Relaxed structures: IrPtSi2

In IrPtSi2, one Si atom in 16 (site 1 of 2) was replaced by Ge, As or Bi. All runs used one cell of 32 atoms, in which the atoms and the lattice relaxed.

IrPtSi2 (Pmn21), relaxed in TPSS (VASP):
{"group": "Pmn2_1", "cell": {"a": 3.54, "b": 5.451, "c": 6.054}, "sites": [["Ir", "2a", 0, 0.7499, 0.7999], ["Pt", "2a", 0, 0.2513, 0.6975], ["Si", "2a", 0, 0.4246, 0.0803], ["Si", "2a", 0, 0.9309, 0.4224]]}

Ge substituting for Si (site 1 of 2) in IrPtSi2 (Pmn21), 1 in 16, relaxed in PBE (VASP):
32
Lattice="0 5.4846 6.099 0 -5.4825 6.097 7.1628 -5.4835 -0.001" pbc="T T T"
Si 3.58 -3.132 0.497
Pt 1.791 -1.357 1.226
Ir 5.357 -4.1 1.805
Si 7.157 -5.851 2.564
Si 5.382 -2.341 3.526
Si 1.791 -2.328 3.565
Pt 7.104 -4.106 4.227
Pt 3.575 -4.126 4.272
Ir 3.587 -6.869 4.871
Ir 7.119 -6.883 4.851
Ir 3.626 -1.4 4.852
Ir 7.157 -1.386 4.872
Si 1.791 -5.124 5.622
Si 5.366 -5.108 5.623
Ge 1.791 0.359 5.594
Si 5.378 0.375 5.624
Si 7.161 -8.633 6.591
Si 3.583 -3.15 6.592
Si 0.001 2.353 6.596
Pt 5.381 -6.845 7.313
Pt 5.363 -1.361 7.314
Pt 1.791 -1.379 7.361
Ir 1.791 -4.097 7.915
Ir 5.387 -4.098 7.903
Ir 1.791 1.409 7.95
Si 3.588 -5.85 8.662
Si 0.005 -0.361 8.677
Si 3.576 -0.361 8.677
Si 5.363 -2.34 9.624
Si 1.791 -2.349 9.66
Pt 3.64 -4.105 10.325
Pt 0.006 1.359 10.371

As substituting for Si (site 1 of 2) in IrPtSi2 (Pmn21), 1 in 16, relaxed in PBE (VASP):
32
Lattice="0 5.4815 6.0704 0 -5.4771 6.0665 7.218 -5.4793 -0.002" pbc="T T T"
Si 3.628 -3.107 0.516
Pt 1.804 -1.365 1.212
Ir 5.393 -4.094 1.804
Si 7.216 -5.849 2.535
Si 1.804 -2.33 3.549
Si 5.423 -2.343 3.527
Pt 3.586 -4.12 4.24
Pt 7.154 -4.099 4.191
Ir 3.604 -6.864 4.848
Ir 7.174 -6.876 4.835
Ir 3.653 -1.396 4.837
Ir 0.005 4.095 4.852
Si 1.804 -5.113 5.593
Si 5.397 -5.1 5.58
As 1.804 0.36 5.564
Si 5.43 0.379 5.582
Si 7.212 -8.636 6.568
Si 3.615 -3.157 6.57
Si 7.199 -3.105 6.584
Pt 5.418 -6.834 7.273
Pt 1.804 -1.382 7.32
Pt 5.409 -1.355 7.274
Ir 1.804 -4.098 7.89
Ir 5.434 -4.092 7.872
Ir 1.804 1.403 7.898
Si 3.611 -5.847 8.604
Si 7.216 -5.846 8.628
Si 3.611 -0.367 8.63
Si 1.804 -2.345 9.614
Si 5.404 -2.341 9.596
Pt 3.673 -4.097 10.259
Pt 0.023 1.361 10.31

Bi substituting for Si (site 1 of 2) in IrPtSi2 (Pmn21), 1 in 16, relaxed in PBE (VASP):
32
Lattice="0 5.5169 6.1388 0 -5.5042 6.1274 7.2674 -5.5105 -0.0057" pbc="T T T"
Si 3.649 -3.06 0.558
Pt 1.817 -1.352 1.249
Ir 5.394 -4.121 1.779
Si 7.243 -5.875 2.532
Si 5.477 -2.353 3.495
Si 1.817 -2.337 3.644
Pt 7.08 -4.103 4.144
Pt 3.601 -4.162 4.306
Ir 7.126 -6.957 4.842
Ir 3.775 -1.446 4.848
Ir 3.663 -6.912 4.91
Ir 7.238 -1.401 4.916
Si 1.817 -5.171 5.649
Si 5.433 -5.115 5.636
Bi 1.817 0.353 5.572
Si 5.468 0.396 5.642
Si 7.259 -8.694 6.63
Si 3.642 -3.183 6.636
Si 7.252 -3.054 6.691
Pt 5.493 -6.865 7.338
Pt 5.409 -1.355 7.344
Pt 1.817 -1.421 7.553
Ir 5.507 -4.115 7.912
Ir 1.817 -4.115 7.96
Ir 1.817 1.464 8.073
Si 3.658 -5.868 8.665
Si 0.002 -0.346 8.749
Si 3.632 -0.346 8.749
Si 5.424 -2.347 9.628
Si 1.817 -2.38 9.785
Pt 3.821 -4.097 10.277
Pt 0.032 1.355 10.445

Bi substituting for Si (site 1 of 2) in IrPtSi2 (Pmn21), 1 in 16, relaxed in TPSS (VASP):
32
Lattice="0 5.4923 6.0962 0 -5.4812 6.0863 7.2114 -5.4868 -0.005" pbc="T T T"
Si 3.622 -3.058 0.548
Pt 1.803 -1.365 1.227
Ir 5.347 -4.119 1.781
Si 7.187 -5.859 2.52
Si 5.429 -2.329 3.47
Si 1.803 -2.316 3.617
Pt 7.022 -4.068 4.109
Pt 3.579 -4.129 4.265
Ir 7.073 -6.914 4.825
Ir 3.744 -1.427 4.83
Ir 3.634 -6.864 4.887
Ir 7.184 -1.377 4.892
Bi 1.803 0.371 5.531
Si 1.803 -5.138 5.612
Si 5.391 -5.083 5.603
Si 5.427 0.403 5.608
Si 7.204 -8.671 6.588
Si 3.613 -3.184 6.593
Si 7.195 -3.052 6.639
Pt 5.45 -6.851 7.279
Pt 5.367 -1.365 7.284
Pt 1.803 -1.438 7.468
Ir 1.803 -4.12 7.927
Ir 5.47 -4.113 7.872
Ir 1.803 1.438 8.03
Si 3.63 -5.853 8.611
Si 0.007 -0.36 8.69
Si 3.598 -0.36 8.69
Si 5.389 -2.323 9.561
Si 1.803 -2.361 9.713
Pt 3.795 -4.062 10.2
Pt 0.027 1.363 10.361
